Relaxed structures: Ta3Nb2C5

One point defect at a time was put into Ta3Nb2C5: Nb vacancy; Ta vacancy (site 1 of 2); Ta vacancy (site 2 of 2). The perfect cell has 40 atoms. Its lattice was held, and the atoms relaxed.

A neutral Nb vacancy in Ta3Nb2C5 (R-3m), 40-atom cell, relaxed in PBE:
{"group": "R3m", "cell": {"a": 6.335, "c": 38.801}, "sites": [["C", "3a", 0, 0, 0.1005], ["C", "3a", 0, 0, 0.3002], ["C", "3a", 0, 0, 0.5005], ["C", "3a", 0, 0, 0.6989], ["C", "3a", 0, 0, 0.8998], ["C", "9b", 0.0001, 0.5001, 0.1005], ["C", "9b", 0.001, 0.5005, 0.5002], ["C", "9b", 0.0053, 0.5026, 0.8993], ["C", "9b", 0.1674, 0.3348, 0.0327], ["C", "9b", 0.1696, 0.3393, 0.634], ["Nb", "3a", 0, 0, 0.3984], ["Nb", "9b", 0.0004, 0.5002, 0.5999], ["Nb", "9b", 0.0058, 0.5029, 0.4006], ["Ta", "3a", 0, 0, 0.0022], ["Ta", "3a", 0, 0, 0.1981], ["Ta", "3a", 0, 0, 0.8015], ["Ta", "9b", 0.0069, 0.5035, 0.202], ["Ta", "9b", 0.1686, 0.3372, 0.1326], ["Ta", "9b", 0.1702, 0.3403, 0.3315]]}

A neutral Ta vacancy (site 1 of 2) in Ta3Nb2C5 (R-3m), 40-atom cell, relaxed in PBE:
{"group": "R3m", "cell": {"a": 6.335, "c": 38.801}, "sites": [["C", "3a", 0, 0, 0.2002], ["C", "3a", 0, 0, 0.3989], ["C", "3a", 0, 0, 0.6007], ["C", "3a", 0, 0, 0.8005], ["C", "3a", 0, 0, 0.9998], ["C", "9b", 0.0007, 0.5004, 0.1998], ["C", "9b", 0.0061, 0.503, 0.6001], ["C", "9b", 0.1667, 0.3334, 0.1339], ["C", "9b", 0.1676, 0.3351, 0.7327], ["C", "9b", 0.1705, 0.341, 0.3339], ["Nb", "3a", 0, 0, 0.0982], ["Nb", "3a", 0, 0, 0.8975], ["Nb", "9b", 0.0059, 0.5029, 0.1003], ["Nb", "9b", 0.0075, 0.5038, 0.9019], ["Ta", "3a", 0, 0, 0.5018], ["Ta", "3a", 0, 0, 0.7024], ["Ta", "9b", 0.1669, 0.3338, 0.633], ["Ta", "9b", 0.1685, 0.337, 0.8329], ["Ta", "9b", 0.1704, 0.3408, 0.0317]]}

A neutral Ta vacancy (site 2 of 2) in Ta3Nb2C5 (R-3m), 40-atom cell, relaxed in PBE:
{"group": "R-3m", "cell": {"a": 6.335, "c": 38.801}, "sites": [["C", "3b", 0, 0, 0.5], ["C", "6c", 0, 0, 0.0998], ["C", "6c", 0, 0, 0.3007], ["C", "9d", 0, 0.5, 0.5], ["C", "18h", 0.001, 0.5005, 0.8998], ["C", "18h", 0.0067, 0.5034, 0.2998], ["Nb", "6c", 0, 0, 0.4026], ["Nb", "18h", 0.0076, 0.5038, 0.6016], ["Ta", "6c", 0, 0, 0.2019], ["Ta", "9e", 0, 0.5, 0], ["Ta", "18h", 0.0037, 0.5019, 0.8002]]}
